Trigonal LiMnIrO6 from first principles

This crystal was built from LiMnIrO6 (C2) by rearranging the Mn and Ir atoms into a pattern of space group P-31m.

VASP relaxed the cell in r2SCAN, with PBE PAW potentials (Li_sv, O, Mn_pv, Ir), a 520 eV cutoff, Gaussian smearing of 0.1 eV. A copy was also relaxed with PBEsol (VASP).

Computing times, on virtual CPUs of a shared Intel Xeon server
Method | k-points | One run
r2SCAN (VASP) | 7×7×3 | 2.1 min on 16 CPUs
PBEsol (VASP) | 7×7×3 | 2.1 min on 8 CPUs
v2-sregTM (VASP) | 7×7×3 | 3.1 min on 6 CPUs
One run is the wall time to compute the 18-atom cell from scratch, at fixed geometry with those k-points, plus any analysis of its bands, orbitals and charges, which differs between methods.

A machine-learned potential finds that this structure, once disturbed, distorts and gains at least 9 meV per atom. r2SCAN tends to overstate a metal's moments. r2SCAN often misses the gap of magnetic compounds like this one. The formation energy's elemental references include antiferromagnetic fcc Mn. The density of states is a broadened average over interpolated bands, and can be 20% or more from the value at the Fermi level itself. Bulk LiMnIrO6 (P-31m order) was computed with parallel spins. At its relaxed geometry under PBEsol, one antiparallel start ends about 55 meV per magnetic atom higher, and no other order was tried. That test may not hold for r2SCAN, which finds much larger moments. A review of the runs doubts the density of states, as the average over energy may be far from the value at the Fermi level itself, and can even change the other way.

Property | Method and value
Formation energy (eV/atom) | r2SCAN gives −1.188, PBEsol gives −1.151
Spin moment per atom (μB) | r2SCAN gives 0.22, PBEsol gives 0.22
Volume per atom (Å³) | r2SCAN gives 10.40, PBEsol gives 10.43
Density of states within 0.4 eV of E_F (states/eV per atom) | r2SCAN gives 0.54, PBEsol gives 0.62

It has no band gap in r2SCAN, and the states at the Fermi level are mainly O p and Ir d. The machine-learned potential PET-OMat-S disagrees on the volume per atom, giving 12.06 Å³. The hybrid HSE06 in the program VASP has no result, as it failed a test of convergence.

At 0 K, the machine-learned potential PET-OMat-S finds it unstable, with imaginary vibration at the zone centre (down to 66i cm⁻¹). In r2SCAN another ordering, of space group P-31c, lies 87 meV/atom lower.

Trigonal, P-31m (No. 162), with a = 5.037 Å, c = 8.523 Å
Li 2e (0, 0, 0.217)
O 6k (0, 0.3631, 0.115), 6k (0, 0.3656, 0.626)
Mn 2c (1/3, 2/3, 0)
Ir 2d (1/3, 2/3, 1/2)